Relaxed structures: Ge2STe

In Ge2STe, every Ge atom was replaced by Cd, Sn or Hg. Each began in the structure of Ge2STe, and the atoms and the lattice relaxed within its symmetry.

Sn2STe (P4/mmm), held on the lattice of Ge2STe, relaxed in PBE (GPAW):
{"group": "P4/mmm", "cell": {"a": 4.069, "c": 5.756}, "sites": [["S", "1b", 0, 0, 0.5], ["Sn", "1a", 0, 0, 0], ["Sn", "1d", 0.5, 0.5, 0.5], ["Te", "1c", 0.5, 0.5, 0]]}
